Relaxed structures: Ga2TeSe

One point defect at a time was put into Ga2TeSe: Ga vacancy (site 3 of 4); Se-on-Te antisite (site 1 of 2). The perfect cell has 32 atoms. Its lattice was held, and the atoms relaxed.

A neutral Ga vacancy (site 3 of 4) in Ga2TeSe (P3m1), 32-atom cell, spin-polarized, relaxed in PBE+D3(BJ) (GPAW):
31
Lattice="3.9379 -6.8207 0 -7.8758 0 0 0 0 -16.1603" pbc="T T T"
Ga -3.91 -4.57 -14.925
Ga 0.027 -4.564 -14.925
Ga -5.884 -1.151 -14.888
Ga -1.937 -1.152 -14.925
Te -5.88 -3.441 -13.572
Te -1.94 -3.429 -13.584
Te -7.857 -0.012 -13.562
Te -3.899 -0.01 -13.572
Se -3.923 -2.284 -10.475
Se -1.929 -5.804 -10.262
Se 0.123 -2.25 -10.262
Se 2.26 -5.853 -10.018
Ga -1.93 -3.434 -9.413
Ga -5.8 -3.463 -9.236
Ga -3.84 -0.068 -9.236
Ga -7.642 -0.136 -8.621
Ga -2.161 -3.301 -6.99
Ga -0.1 -6.77 -6.791
Ga 1.874 -3.351 -6.791
Te -2.471 -5.75 -6.131
Te -0.194 -1.808 -6.131
Te 1.766 -5.568 -5.411
Te -4.026 -2.224 -5.429
Se -1.936 -3.431 -2.361
Se -5.888 -3.418 -2.321
Se -7.838 -0.023 -2.344
Se -3.923 -0.015 -2.321
Ga -3.904 -4.567 -1.229
Ga 0.019 -4.56 -1.218
Ga -5.884 -1.151 -1.188
Ga -1.936 -1.159 -1.229

A neutral Se-on-Te antisite (site 1 of 2) in Ga2TeSe (P3m1), 32-atom cell, relaxed in PBE+D3(BJ) (GPAW):
{"group": "P3m1", "cell": {"a": 7.876, "c": 16.16}, "sites": [["Ga", "1a", 0, 0, 0.4275], ["Ga", "1a", 0, 0, 0.5791], ["Ga", "1c", "2/3", "1/3", 0.0791], ["Ga", "1c", "2/3", "1/3", 0.9277], ["Ga", "3d", 0.1629, 0.3257, 0.9264], ["Ga", "3d", 0.1657, 0.3314, 0.0783], ["Ga", "3d", 0.5003, 0.0007, 0.4277], ["Ga", "3d", 0.5005, 0.0009, 0.5793], ["Se", "1a", 0, 0, 0.1488], ["Se", "1a", 0, 0, 0.8561], ["Se", "1b", "1/3", "2/3", 0.6474], ["Se", "3d", 0.001, 0.5005, 0.147], ["Se", "3d", 0.3325, 0.1663, 0.6485], ["Te", "1b", "1/3", "2/3", 0.3452], ["Te", "3d", 0.3334, 0.1667, 0.3445], ["Te", "3d", 0.5004, 0.0008, 0.8447]]}
